Relaxed structures: AgTaO3

Films of AgTaO3 with (11-20) faces were cut to different thicknesses. Each has the bulk's composition, and bare surfaces. The in-plane lattice was held at the bulk's, and all atoms relaxed.

The (11-20) surface of AgTaO3 (R-3c), 5.5 Å film, relaxed in PBEsol (Quantum ESPRESSO):
20
Lattice="7.8253 -0.0017 0 -0.1455 5.5831 0 0 0 18.1009" pbc="T T F"
O -0.027 0.989 6.639
O 3.801 4.583 6.639
Ag 5.727 5.577 6.74
Ag 1.814 5.578 6.803
O 1.887 2.786 7.572
O 5.8 2.785 7.599
Ta -0.063 2.402 7.875
Ta 3.838 3.171 7.875
O 3.853 1.24 8.61
O -0.079 4.333 8.61
O -0.006 1.541 9.491
O 3.781 4.031 9.491
Ta 3.91 0.379 10.226
Ta -0.136 5.193 10.226
O 1.814 5.578 10.529
O 5.727 5.577 10.502
Ag 1.887 2.786 11.298
Ag 5.8 2.785 11.361
O 3.874 1.792 11.462
O -0.099 3.781 11.462

The (11-20) surface of AgTaO3 (R-3c), 8.2 Å film, relaxed in PBEsol (Quantum ESPRESSO):
30
Lattice="7.8253 -0.0017 0 -0.1455 5.5831 0 0 0 20.8346" pbc="T T F"
O 7.641 1.152 6.669
O 3.958 4.419 6.669
Ag 5.727 5.577 6.728
O 1.887 2.786 7.316
Ag 1.814 5.578 7.365
Ta -0.023 2.612 7.807
O 5.8 2.785 7.765
Ta 3.797 2.961 7.807
O 3.695 1.102 8.754
O 0.079 4.471 8.754
O 0.214 1.701 9.412
O 3.56 3.872 9.412
Ag 5.8 2.785 10.182
O 5.727 5.577 10.155
Ta -0.142 5.578 10.417
Ta 3.771 5.577 10.417
Ag 1.887 2.786 10.653
O 1.814 5.578 10.68
O 4.127 1.7 11.423
O 7.472 3.871 11.423
O 7.607 1.101 12.08
O 3.992 4.47 12.08
Ta 3.89 2.611 13.028
Ta 7.71 2.96 13.028
O 1.887 2.786 13.07
O 5.8 2.785 13.519
Ag 5.727 5.577 13.47
Ag 1.814 5.578 14.107
O 3.729 1.152 14.166
O 0.046 4.42 14.166

The (11-20) surface of AgTaO3 (R-3c), 10.9 Å film, relaxed in PBEsol (Quantum ESPRESSO):
40
Lattice="7.8253 -0.0017 0 -0.1455 5.5831 0 0 0 23.5683" pbc="T T F"
O 7.771 1.017 6.607
O 3.828 4.554 6.607
Ag 5.727 5.577 6.724
Ag 1.814 5.578 6.87
O 1.887 2.786 7.413
O 5.8 2.785 7.574
Ta -0.048 2.467 7.802
Ta 3.823 3.106 7.802
O 3.792 1.23 8.692
O -0.018 4.342 8.692
O 0.06 1.567 9.4
O 3.714 4.005 9.4
Ta 3.92 0.291 10.34
Ta 7.68 5.28 10.34
O 5.727 5.577 10.276
Ag 5.8 2.785 10.413
Ag 1.887 2.786 10.521
O 1.814 5.578 10.524
O 3.96 1.819 11.489
O 7.639 3.751 11.489
O 7.712 0.96 12.08
O 3.888 4.611 12.08
O 1.887 2.786 13.044
Ag 1.814 5.578 13.047
Ta 7.752 2.488 13.228
Ta 3.847 3.083 13.228
Ag 5.727 5.577 13.155
O 5.8 2.785 13.293
O 3.787 1.213 14.168
O -0.013 4.359 14.168
O 0.055 1.551 14.876
O 3.719 4.022 14.876
Ta 3.895 0.314 15.766
Ta -0.121 5.258 15.766
O 5.727 5.577 15.995
O 1.814 5.578 16.156
Ag 1.887 2.786 16.698
Ag 5.8 2.785 16.844
O 3.901 1.762 16.961
O 7.699 3.809 16.961
